Relaxed structures: HfPd5In4

Films of HfPd5In4 were cut with (110) or (101) faces. Each has the bulk's composition, and bare surfaces. Indices refer to the conventional cell of the ordered crystal (P4/mmm). On the cubic axes of the simpler crystal in which In and Hf aren't told apart, (110) is of the type {110} and (101) is of the type {510}. The in-plane lattice was held at the bulk's, and all atoms relaxed.

The (110) surface of HfPd5In4 (P4/mmm), 9.4 Å film, relaxed in r2SCAN:
40
Lattice="15.9792 0 0 0 4.7086 0 0 0 20.0264" pbc="T T F"
In 3.2 2.354 6.313
In 12.779 2.354 6.313
Hf 0 2.354 6.405
In 6.379 2.354 6.425
In 9.6 2.354 6.425
Pd 1.497 0 6.594
Pd 14.482 0 6.594
Pd 4.784 0 6.654
Pd 7.99 0 6.705
Pd 11.195 0 6.654
Pd 1.451 2.354 8.748
Pd 14.528 2.354 8.748
Hf 0 0 8.807
In 3.147 0 8.84
In 12.832 0 8.84
In 6.347 0 8.86
In 9.632 0 8.86
Pd 4.727 2.354 8.882
Pd 7.99 2.354 8.911
Pd 11.252 2.354 8.882
Pd 4.727 0 11.145
Pd 7.99 0 11.116
Pd 11.252 0 11.145
Hf 0 2.354 11.219
In 3.147 2.354 11.186
In 6.347 2.354 11.166
In 9.632 2.354 11.166
In 12.832 2.354 11.186
Pd 1.451 0 11.278
Pd 14.528 0 11.278
Pd 7.99 2.354 13.321
Pd 1.497 2.354 13.432
Pd 4.784 2.354 13.372
Pd 11.195 2.354 13.372
Pd 14.482 2.354 13.432
Hf 0 0 13.622
In 6.379 0 13.601
In 9.6 0 13.601
In 3.2 0 13.713
In 12.779 0 13.713

The (110) surface of HfPd5In4 (P4/mmm), 9.4 Å film, relaxed in PBEsol:
40
Lattice="15.8481 0 0 0 4.6842 0 0 0 20.0264" pbc="T T F"
In 3.169 2.342 6.326
In 12.679 2.342 6.326
Hf 0 2.342 6.406
In 6.326 2.342 6.452
In 9.522 2.342 6.452
Pd 1.49 0 6.613
Pd 14.358 0 6.613
Pd 4.736 0 6.682
Pd 7.924 0 6.738
Pd 11.112 0 6.682
Pd 1.437 2.342 8.731
Pd 14.411 2.342 8.731
Hf 0 0 8.818
In 3.108 0 8.861
In 6.287 0 8.881
In 9.561 0 8.881
In 12.74 0 8.861
Pd 4.67 2.342 8.864
Pd 7.924 2.342 8.906
Pd 11.179 2.342 8.864
Pd 7.924 0 11.12
In 6.287 2.342 11.145
In 9.561 2.342 11.145
Pd 4.67 0 11.162
Pd 11.179 0 11.162
Hf 0 2.342 11.209
In 3.108 2.342 11.165
In 12.74 2.342 11.165
Pd 1.437 0 11.295
Pd 14.411 0 11.295
Pd 4.736 2.342 13.345
Pd 7.924 2.342 13.288
Pd 11.112 2.342 13.345
Pd 1.49 2.342 13.414
Pd 14.358 2.342 13.414
Hf 0 0 13.621
In 6.326 0 13.574
In 9.522 0 13.574
In 3.169 0 13.7
In 12.679 0 13.7

The (101) surface of HfPd5In4 (P4/mmm), 9.7 Å film, relaxed in r2SCAN:
30
Lattice="16.3224 0 0 0 3.3295 0 0 0 22.1227" pbc="T T F"
Pd 0.85 1.665 6.552
In 9.489 0 6.813
In 12.396 0 7.085
Pd 4.253 1.665 7.33
Hf 15.4 0 7.612
Pd 7.721 1.665 8.094
In 2.327 0 8.197
In 5.689 0 8.902
Pd 10.781 1.665 8.912
Pd 13.73 1.665 9.173
Pd 0.221 1.665 9.507
In 8.792 0 9.999
Pd 3.739 1.665 10.184
In 11.893 0 10.787
Hf 14.956 0 11.061
Pd 6.795 1.665 11.061
In 1.696 0 11.335
Pd 9.851 1.665 11.939
In 4.798 0 12.124
Pd 13.368 1.665 12.616
Pd 16.182 1.665 12.95
In 7.901 0 13.221
Pd 2.808 1.665 13.211
In 11.263 0 13.926
Pd 5.868 1.665 14.028
Hf 14.512 0 14.511
Pd 9.337 1.665 14.793
In 1.194 0 15.037
In 4.101 0 15.309
Pd 12.739 1.665 15.57

The (101) surface of HfPd5In4 (P4/mmm), 9.7 Å film, relaxed in PBEsol:
30
Lattice="16.1905 0 0 0 3.3123 0 0 0 22.1227" pbc="T T F"
Pd 0.887 1.656 6.602
In 9.405 0 6.828
In 12.301 0 7.117
Pd 4.209 1.656 7.355
Hf 15.289 0 7.621
Pd 7.652 1.656 8.112
In 2.313 0 8.256
In 5.636 0 8.921
Pd 10.686 1.656 8.909
Pd 13.616 1.656 9.18
Pd 0.219 1.656 9.51
In 8.717 0 10.002
Pd 3.702 1.656 10.2
In 11.807 0 10.772
Hf 14.835 0 11.061
Pd 6.74 1.656 11.061
In 1.673 0 11.351
Pd 9.778 1.656 11.923
In 4.762 0 12.12
Pd 13.261 1.656 12.612
Pd 16.054 1.656 12.942
In 7.844 0 13.202
Pd 2.794 1.656 13.214
In 11.167 0 13.866
Pd 5.828 1.656 14.011
Hf 14.381 0 14.501
Pd 9.271 1.656 14.768
In 1.179 0 15.006
In 4.074 0 15.295
Pd 12.592 1.656 15.521
